Relaxed structures: Pd3Se2

In Pd3Se2, every Pd atom was replaced by Ni, Cu or Pt. Each began in the structure of Pd3Se2, and the atoms and the lattice relaxed within its symmetry.

Pd3Se2 (R32), relaxed in N12 (VASP):
{"group": "R32", "cell": {"a": 6.415, "c": 7.815}, "sites": [["Pd", "9d", 0, 0.2513, 0], ["Se", "6c", 0, 0, 0.2499]]}

Pd3Se2 (R32), relaxed in WC (SIESTA):
{"group": "R32", "cell": {"a": 6.474, "c": 7.714}, "sites": [["Pd", "9d", 0, 0.2463, 0], ["Se", "6c", 0, 0, 0.2646]]}

Ni3Se2 (R32), relaxed in N12 (VASP):
{"group": "R32", "cell": {"a": 5.945, "c": 7.116}, "sites": [["Ni", "9d", 0, 0.2478, 0], ["Se", "6c", 0, 0, 0.257]]}

Ni3Se2 (R32), relaxed in WC (SIESTA):
{"group": "R32", "cell": {"a": 6.003, "c": 7.146}, "sites": [["Ni", "9d", 0, 0.2451, 0], ["Se", "6c", 0, 0, 0.2651]]}

Cu3Se2 (R32), relaxed in N12 (VASP):
{"group": "R32", "cell": {"a": 6.269, "c": 7.236}, "sites": [["Cu", "9d", 0, 0.2456, 0], ["Se", "6c", 0, 0, 0.2684]]}

Cu3Se2 (R32), relaxed in WC (SIESTA):
{"group": "R32", "cell": {"a": 6.277, "c": 7.321}, "sites": [["Cu", "9d", 0, 0.2411, 0], ["Se", "6c", 0, 0, 0.278]]}

Pt3Se2 (R32), unstable to distortion according to a learned potential, relaxed in N12 (VASP):
{"group": "R32", "cell": {"a": 6.424, "c": 7.815}, "sites": [["Pt", "9d", 0, 0.2508, 0], ["Se", "6c", 0, 0, 0.2589]]}

Pt3Se2 (R32), unstable to distortion according to a learned potential, relaxed in WC (SIESTA):
{"group": "R32", "cell": {"a": 6.483, "c": 7.74}, "sites": [["Pt", "9d", 0, 0.2436, 0], ["Se", "6c", 0, 0, 0.2791]]}

Cu3Se2 (R32), held on the lattice of Pd3Se2, relaxed in N12 (VASP):
{"group": "R32", "cell": {"a": 6.415, "c": 7.815}, "sites": [["Cu", "9d", 0, 0.2506, 0], ["Se", "6c", 0, 0, 0.2509]]}

Cu3Se2 (R32), held on the lattice of Pd3Se2, relaxed in WC (SIESTA):
{"group": "R32", "cell": {"a": 6.474, "c": 7.715}, "sites": [["Cu", "9d", 0, 0.248, 0], ["Se", "6c", 0, 0, 0.2622]]}
